Relaxed structures: Rb3ZnH5

In Rb3ZnH5, one Zn atom in 4 was replaced by Cu or Sb. All runs used one cell of 36 atoms, in which the atoms and the lattice relaxed.

Rb3ZnH5 (I4/mcm), relaxed in r2SCAN:
{"group": "I4/mcm", "cell": {"a": 7.833, "c": 11.616}, "sites": [["H", "4c", 0, 0, 0], ["H", "16l", 0.1201, 0.3799, 0.166], ["Rb", "4a", 0, 0, 0.25], ["Rb", "8h", 0.1787, 0.3213, 0.5], ["Zn", "4b", 0, 0.5, 0.25]]}

Rb3ZnH5 (I4/mcm), relaxed in PBEsol:
{"group": "I4/mcm", "cell": {"a": 7.738, "c": 11.491}, "sites": [["H", "4c", 0, 0, 0], ["H", "16l", 0.1215, 0.3785, 0.165], ["Rb", "4a", 0, 0, 0.25], ["Rb", "8h", 0.1783, 0.3217, 0.5], ["Zn", "4b", 0, 0.5, 0.25]]}

Rb3ZnH5 (I4/mcm), relaxed in r2SCAN+rVV10:
{"group": "I4/mcm", "cell": {"a": 7.736, "c": 11.538}, "sites": [["H", "4c", 0, 0, 0], ["H", "16l", 0.1217, 0.3783, 0.1657], ["Rb", "4a", 0, 0, 0.25], ["Rb", "8h", 0.1783, 0.3217, 0.5], ["Zn", "4b", 0, 0.5, 0.25]]}

Cu substituting for Zn in Rb3ZnH5 (I4/mcm), 1 in 4, spin-polarized, relaxed in r2SCAN:
{"group": "P-42m", "cell": {"a": 7.813, "c": 11.679}, "sites": [["Cu", "1d", 0.5, 0.5, 0], ["H", "4m", 0, 0.5, 0.2501], ["H", "4n", 0.1202, 0.1202, 0.5837], ["H", "4n", 0.1206, 0.1206, 0.9166], ["H", "4n", 0.3794, 0.3794, 0.4166], ["H", "4n", 0.3908, 0.3908, 0.0915], ["Rb", "2e", 0, 0.5, 0], ["Rb", "2f", 0, 0.5, 0.5], ["Rb", "4n", 0.1789, 0.1789, 0.2503], ["Rb", "4n", 0.321, 0.321, 0.748], ["Zn", "1a", 0, 0, 0], ["Zn", "1b", 0.5, 0.5, 0.5], ["Zn", "1c", 0, 0, 0.5]]}

Cu substituting for Zn in Rb3ZnH5 (I4/mcm), 1 in 4, spin-polarized, relaxed in PBEsol:
{"group": "P-42m", "cell": {"a": 7.716, "c": 11.549}, "sites": [["Cu", "1d", 0.5, 0.5, 0], ["H", "4m", 0, 0.5, 0.2502], ["H", "4n", 0.1216, 0.1216, 0.5847], ["H", "4n", 0.1219, 0.1219, 0.9156], ["H", "4n", 0.378, 0.378, 0.4156], ["H", "4n", 0.3903, 0.3903, 0.0932], ["Rb", "2e", 0, 0.5, 0], ["Rb", "2f", 0, 0.5, 0.5], ["Rb", "4n", 0.1787, 0.1787, 0.2502], ["Rb", "4n", 0.3213, 0.3213, 0.7483], ["Zn", "1a", 0, 0, 0], ["Zn", "1b", 0.5, 0.5, 0.5], ["Zn", "1c", 0, 0, 0.5]]}

Cu substituting for Zn in Rb3ZnH5 (I4/mcm), 1 in 4, spin-polarized, relaxed in r2SCAN+rVV10:
{"group": "P-42m", "cell": {"a": 7.716, "c": 11.599}, "sites": [["Cu", "1d", 0.5, 0.5, 0], ["H", "4m", 0, 0.5, 0.25], ["H", "4n", 0.1217, 0.1217, 0.584], ["H", "4n", 0.1222, 0.1222, 0.9164], ["H", "4n", 0.3779, 0.3779, 0.4164], ["H", "4n", 0.3894, 0.3894, 0.0919], ["Rb", "2e", 0, 0.5, 0], ["Rb", "2f", 0, 0.5, 0.5], ["Rb", "4n", 0.1785, 0.1785, 0.2502], ["Rb", "4n", 0.3212, 0.3212, 0.7478], ["Zn", "1a", 0, 0, 0], ["Zn", "1b", 0.5, 0.5, 0.5], ["Zn", "1c", 0, 0, 0.5]]}

Sb substituting for Zn in Rb3ZnH5 (I4/mcm), 1 in 4, spin-polarized, relaxed in r2SCAN:
36
Lattice="-7.9194 -0.0432 0.0348 -0.0431 -7.9214 -0.064 -0.0536 0.0993 11.8959" pbc="T T T"
Rb -5.426 -6.504 0.019
H -6.681 -4.48 1.546
H -3.119 -7.118 1.82
H -4.963 -1.051 2.02
H -0.83 -3.254 2.148
Zn -3.985 -0.069 2.943
Sb -0.141 -4.62 2.99
Rb -4.208 -3.911 3.011
Rb -7.861 -0.455 3.035
H -4.955 -7.006 3.84
H -3.025 -0.982 3.936
H -1.601 -4.275 4.237
H -7.058 -3.029 4.247
Rb -2.624 -6.384 5.786
H -0.074 -7.763 5.897
Rb -5.382 -1.311 6.036
H -4.083 -3.866 6.06
Rb -1.507 -2.373 6.104
Rb -6.543 -5.276 6.169
H -4.918 -6.861 7.861
H -1.032 -4.781 7.922
H -7.064 -2.911 8.042
H -2.99 -0.808 7.984
Rb -0.096 -7.809 8.843
Zn -4.015 -7.802 8.862
Rb -3.955 -3.945 8.914
Zn -0.083 -3.871 8.924
H -3.119 -6.88 9.889
H -7.041 -4.91 9.861
H -4.942 -0.835 9.855
H -1.018 -2.978 9.95
Rb -6.449 -2.438 11.635
Rb -1.527 -5.414 11.68
H -3.924 -3.86 11.838
Rb -2.634 -1.329 11.841
H -0.054 -0.014 11.887

Sb substituting for Zn in Rb3ZnH5 (I4/mcm), 1 in 4, spin-polarized, relaxed in PBEsol:
36
Lattice="-7.8278 -0.0443 0.0277 -0.0443 -7.8151 -0.0621 -0.0429 0.0962 11.7589" pbc="T T T"
Rb -5.367 -6.418 0.014
H -6.531 -4.414 1.549
H -3.078 -6.997 1.794
H -4.916 -1.044 1.984
H -0.795 -3.192 2.102
Zn -3.944 -0.061 2.911
Sb -0.114 -4.575 2.952
Rb -4.139 -3.85 2.976
Rb -7.762 -0.447 2.991
H -4.922 -6.899 3.811
H -2.983 -0.975 3.901
H -1.596 -4.229 4.194
H -6.99 -3.036 4.172
Rb -2.59 -6.302 5.717
H -0.069 -7.662 5.822
H -4.03 -3.814 5.98
Rb -1.479 -2.349 6.025
Rb -5.314 -1.292 5.964
Rb -6.464 -5.204 6.088
H -4.866 -6.758 7.758
H -1.027 -4.733 7.821
H -6.97 -2.865 7.927
H -2.938 -0.813 7.876
Rb -0.095 -7.708 8.741
Zn -3.966 -7.703 8.757
Rb -3.902 -3.89 8.805
Zn -0.079 -3.82 8.822
H -4.89 -0.846 9.746
H -3.07 -6.785 9.791
H -6.949 -4.855 9.76
H -1.014 -2.925 9.847
Rb -1.511 -5.338 11.549
Rb -6.378 -2.417 11.506
H -3.877 -3.807 11.696
Rb -2.603 -1.307 11.705
H -0.048 -0.015 11.756

Sb substituting for Zn in Rb3ZnH5 (I4/mcm), 1 in 4, spin-polarized, relaxed in r2SCAN+rVV10:
36
Lattice="-7.8064 -0.039 0.0306 -0.0388 -7.8261 -0.0665 -0.047 0.1026 11.8135" pbc="T T T"
Rb -5.335 -6.436 -0.003
H -7.805 -0.143 0.033
H -6.6 -4.46 1.501
H -3.057 -6.998 1.814
H -4.898 -1.039 1.994
H -0.841 -3.218 2.114
Zn -3.93 -0.057 2.926
Sb -0.149 -4.585 2.969
Rb -4.145 -3.882 2.98
Rb -7.761 -0.46 3.006
H -4.902 -6.91 3.823
H -2.968 -0.977 3.909
H -1.584 -4.214 4.222
H -6.941 -2.993 4.197
H -0.063 -7.664 5.848
Rb -2.583 -6.308 5.752
H -4.01 -3.814 6.011
Rb -5.297 -1.285 5.987
Rb -6.445 -5.207 6.113
Rb -1.474 -2.333 6.062
H -4.858 -6.763 7.814
H -1.021 -4.727 7.863
H -2.936 -0.805 7.917
H -6.937 -2.852 7.965
Zn -3.948 -7.708 8.8
Rb -0.079 -7.713 8.782
Rb -3.907 -3.871 8.851
Zn -0.068 -3.811 8.854
H -3.044 -6.792 9.822
H -6.911 -4.84 9.787
H -4.872 -0.839 9.794
H -1.002 -2.91 9.874
Rb -1.482 -5.331 11.594
Rb -6.358 -2.402 11.567
H -3.863 -3.813 11.766
Rb -2.587 -1.308 11.779
